Computed properties of Rb2PbSnF6 (P4/mmm)

Rb2PbSnF6 was derived from Cs2PbSnF6 (P4/mmm; itself made from CsPbI3 by substitution) by replacing Cs by Rb.

How was it computed?
VASP relaxed the cell in r2SCAN, with PBE PAW potentials (F, Rb_sv, Sn_d, Pb_d), a 520 eV cutoff, Gaussian smearing of 0.02 eV. That geometry also served for the hybrid HSE06@PBE (GPAW). A copy was also relaxed with PBEsol (GPAW) and the machine-learned potential SevenNet-0.

Computing times, on virtual CPUs of a shared Intel Xeon server
Method | k-points | One run
r2SCAN (VASP) | 5×5×3 | not given
PBEsol (GPAW) | 5×5×3 | 92 s on 2 CPUs
mBJ (VASP) | 5×5×3 | not given
HSE06@PBE (GPAW) | 3×3×2 | 1.9 min on 2 CPUs
SevenNet-0 | n/a | under 1 s on 1 CPU
One run is the wall time to compute the 10-atom cell from scratch, at fixed geometry with those k-points, plus any analysis of its bands, orbitals and charges, which differs between methods.

A machine-learned potential finds that this structure, once disturbed, distorts and gains at least 48 meV per atom. Spin-orbit coupling is left out of the properties listed below, though the crystal holds Pb.

Where are the atoms?
The crystal is tetragonal, P4/mmm (No. 123), with a = 4.748 Å, c = 9.467 Å. Its sites are F 2f (0, 1/2, 0), 2g (0, 0, 0.244), 2e (0, 1/2, 1/2); Sn 1a (0, 0, 0); Rb 2h (1/2, 1/2, 0.244); Pb 1b (0, 0, 1/2). Sn has 6 F at 2.31 to 2.37 Å; Pb has 6 F at 2.37 to 2.42 Å.

What is known of its stability?
At 0 K, SevenNet-0 finds it unstable, with imaginary vibration at the zone centre (down to 162i cm⁻¹).

What does the calculation predict?
Property | r2SCAN | HSE06@PBE | PBEsol | SevenNet-0
Band gap (eV) | 2.35 | 2.89 | 1.87 | n/a
Formation energy (eV/atom) | −2.609 | n/a | −2.416 | −2.451
Volume per atom (Å³) | 21.34 | n/a | 21.07 | 22.27
Harmonic-mean electron mass (m_e) | 0.448 | n/a | 0.415 | n/a
Harmonic-mean hole mass (m_e) | 0.30 | n/a | 0.26 | n/a

In r2SCAN the gap is direct; the valence edge is mainly F p and Sn s; the conduction edge is mainly Sn p and Pb p.